Relaxed structures: NaLaTi2O6

A uniaxial stress strained NaLaTi2O6 along [110]. Positive strain is tensile. The atoms and the rest of the lattice relaxed, so that the only stress is the imposed one.

NaLaTi2O6 (P4/mmm), -1.6% uniaxial strain along [110], relaxed in r2SCAN (VASP):
{"group": "Cmmm", "cell": {"a": 5.381, "b": 5.489, "c": 7.865}, "sites": [["La", "2d", 0, 0, 0.5], ["Na", "2a", 0, 0, 0], ["O", "2b", 0, 0.5, 0], ["O", "2c", 0, 0.5, 0.5], ["O", "8m", 0.25, 0.25, 0.266], ["Ti", "4l", 0, 0.5, 0.2391]]}

NaLaTi2O6 (P4/mmm), -0.8% uniaxial strain along [110], relaxed in r2SCAN (VASP):
{"group": "Cmmm", "cell": {"a": 5.424, "b": 5.478, "c": 7.845}, "sites": [["La", "2d", 0, 0, 0.5], ["Na", "2a", 0, 0, 0], ["O", "2b", 0, 0.5, 0], ["O", "2c", 0, 0.5, 0.5], ["O", "8m", 0.25, 0.25, 0.2661], ["Ti", "4l", 0, 0.5, 0.2395]]}

NaLaTi2O6 (P4/mmm), +0.8% uniaxial strain along [110], relaxed in r2SCAN (VASP):
{"group": "Cmmm", "cell": {"a": 5.458, "b": 5.512, "c": 7.809}, "sites": [["La", "2d", 0, 0, 0.5], ["Na", "2a", 0, 0, 0], ["O", "2b", 0, 0.5, 0], ["O", "2c", 0, 0.5, 0.5], ["O", "8m", 0.25, 0.25, 0.2663], ["Ti", "4l", 0, 0.5, 0.2404]]}

NaLaTi2O6 (P4/mmm), +1.6% uniaxial strain along [110], relaxed in r2SCAN (VASP):
{"group": "Cmmm", "cell": {"a": 5.449, "b": 5.556, "c": 7.791}, "sites": [["La", "2d", 0, 0, 0.5], ["Na", "2a", 0, 0, 0], ["O", "2b", 0, 0.5, 0], ["O", "2c", 0, 0.5, 0.5], ["O", "8m", 0.25, 0.25, 0.2665], ["Ti", "4l", 0, 0.5, 0.2408]]}

NaLaTi2O6 (P4/mmm), +1.6% uniaxial strain along [110], other dimensions held, relaxed in r2SCAN (VASP):
{"group": "Cmmm", "cell": {"a": 5.468, "b": 5.556, "c": 7.827}, "sites": [["La", "2d", 0, 0, 0.5], ["Na", "2a", 0, 0, 0], ["O", "2b", 0, 0.5, 0], ["O", "2c", 0, 0.5, 0.5], ["O", "8m", 0.25, 0.25, 0.2666], ["Ti", "4l", 0, 0.5, 0.2407]]}
